Relaxed structures: SnGeN2

Shear strain was applied to SnGeN2 between [001] and [100]. The strain is the decrease of the right angle between them, in hundredths of a radian. Indices refer to the conventional cell of the ordered crystal (Ima2). Only the atoms relaxed in the strained cells.

SnGeN2 (Ima2), +1.2% shear strain between [001] and [100], relaxed in PBEsol (VASP):
{"group": "Cc", "cell": {"a": 7.542, "b": 7.692, "c": 5.089, "beta": 131.75}, "sites": [["Ge", "4a", 0.4994, 0.3815, 0.4975], ["N", "4a", 0.2497, 0.2507, 0.0944], ["N", "4a", 0.4988, 0.394, 0.8561], ["Sn", "4a", 0.002, 0.3712, 0.552]]}

SnGeN2 (Ima2), +2.4% shear strain between [001] and [100], relaxed in PBEsol (VASP):
{"group": "Cc", "cell": {"a": 7.496, "b": 7.692, "c": 5.09, "beta": 131.37}, "sites": [["Ge", "4a", 0.4988, 0.3815, 0.4969], ["N", "4a", 0.2494, 0.2514, 0.0942], ["N", "4a", 0.4977, 0.394, 0.855], ["Sn", "4a", 0.0041, 0.3713, 0.554]]}

SnGeN2 (Ima2), +3.6% shear strain between [001] and [100], relaxed in PBEsol (VASP):
{"group": "Cc", "cell": {"a": 7.451, "b": 7.692, "c": 5.09, "beta": 130.99}, "sites": [["Ge", "4a", 0.4982, 0.3815, 0.4963], ["N", "4a", 0.2492, 0.2521, 0.094], ["N", "4a", 0.4965, 0.394, 0.8538], ["Sn", "4a", 0.0061, 0.3713, 0.5559]]}
